Computed properties of HfIn2N2 (Pm)

This crystal was modelled from Y3N2 (R-3m) by replacing Y by In, then replacing 33.3% of the In by Hf in an ordered pattern.

Method
The geometry is from rVV10 (420 eV cutoff) under symmetry constraints. Values from r2SCAN+D3(BJ) follow a separate relaxation.

Computing times, on virtual CPUs of a shared AMD EPYC server
Method | k-points | One run
rVV10 | 9×5×4 | 73 s on 1 CPU
r2SCAN+D3(BJ) | 9×5×4 | 68 s on 1 CPU
One run is the wall time to compute the 10-atom cell from scratch, at fixed geometry with those k-points, plus any analysis of its bands, orbitals and charges, which differs between methods.

An atom moved by 1.1 Å as the cell relaxed, so its bonds may not be those that it was built with. The cell's proportions changed by 22% as it relaxed. rVV10: This metal's shear constants change too much with the k-mesh or smearing to give. The density of states is a broadened average over interpolated bands, and can be 20% or more from the value at the Fermi level itself. The geometry comes from the rVV10 functional, which tends to make lattice constants too large, by up to about 3%.

Structure
The crystal is monoclinic (Pm). Its primitive cell in POSCAR format:
HfIn2N2
1.0
-1.6576 -2.871 0
-5.3907 3.1123 0.6016
2.53 -1.4607 -8.586
N Hf In
4 2 4
Direct
0.5 0.9996 0.8894
0 0.527 0.8753
0.5 0.8962 0.1842
0 0.453 0.1901
0 0.8874 0.9865
0 0.8157 0.3106
0.5 0.3936 0.9851
0.5 0.3632 0.3504
0 0.302 0.6137
0.5 0.8622 0.6147

Stability
At 0 K, rVV10 finds no imaginary vibration at the zone centre.

Properties
Property | rVV10 | r2SCAN+D3(BJ)
Formation energy (eV/atom) | −0.393 | −0.567
Volume per atom (Å³) | 17.14 | 15.71
Bulk modulus (GPa) | 62 | 123
Density of states within 0.4 eV of E_F (states/eV per atom) | 0.31 | 0.22

It has no band gap in rVV10, and the states at the Fermi level are mainly Hf d and In p.